LaInTe (P4/nmm)

This crystal was derived from LaAuTe (P4/nmm) by replacing Au by In.

Method
r2SCAN: meta-GGA DFT (our DFT code), gave the structure
HSE06: hybrid DFT (our DFT code), relaxed for itself
PBEsol: plane-wave DFT (our DFT code), relaxed for itself
PET-OMat-S: machine-learned potential, relaxed for itself

Computing times, on virtual CPUs of a shared Intel Xeon server
Method | k-points | One run
r2SCAN (our DFT code) | 8×8×4 | 2.5 min on 1 CPU
r2SCAN (VASP) | 8×8×4 | not given
PBEsol (our DFT code) | 8×8×4 | 62 s on 1 CPU
r2SCAN+SOC (our DFT code) | 8×8×4 | 3.5 min on 2 CPUs
HISS (our DFT code) | 8×8×4 | 3 min on 6 CPUs
HSE06 (our DFT code) | 8×8×4 | 3.8 min on 6 CPUs
PET-OMat-S | n/a | under 1 s on 1 CPU
One run is the wall time to compute the 6-atom cell from scratch, at fixed geometry with those k-points, plus any analysis of its bands, orbitals and charges, which differs between methods.

HSE06 tends to make a metal's bands too wide and its moments too large, so a GGA is often nearer to measurement. The density of states is a broadened average over interpolated bands, and can be 20% or more from the value at the Fermi level itself.

Structure
The crystal is tetragonal (P4/nmm). Its primitive cell in extended XYZ format, in Å:
6
Lattice="4.5152 0 0 0 4.5152 0 0 0 9.2436" pbc="T T T"
Te 2.258 0 6.061
Te 0 2.258 3.183
La 2.258 0 2.751
La 0 2.258 6.492
In 0 0 0
In 2.258 2.258 0

Properties
Property | r2SCAN | HSE06 | PBEsol | PET-OMat-S
Formation energy (eV/atom) | −1.163 | −1.137 | −1.011 | −1.018
Volume per atom (Å³) | 31.41 | 30.85 | 29.54 | 31.45
Bulk modulus (GPa) | n/a | n/a | 53 | 42
Density of states at E_F (states/eV per atom) | 0.82 | 0.64 | 0.71 | n/a
Shear modulus (GPa) | n/a | n/a | 25 | 19
Debye temperature from elasticity (K) | n/a | n/a | 200 | 178
Highest phonon at Γ (cm⁻¹) | 149 | 154 | 159 | 145

It has no band gap in r2SCAN, and the states at the Fermi level are mainly La d and In p. It has none in HISS or HSE06 either.

Stability
At 0 K, r2SCAN finds no imaginary vibration at the zone centre.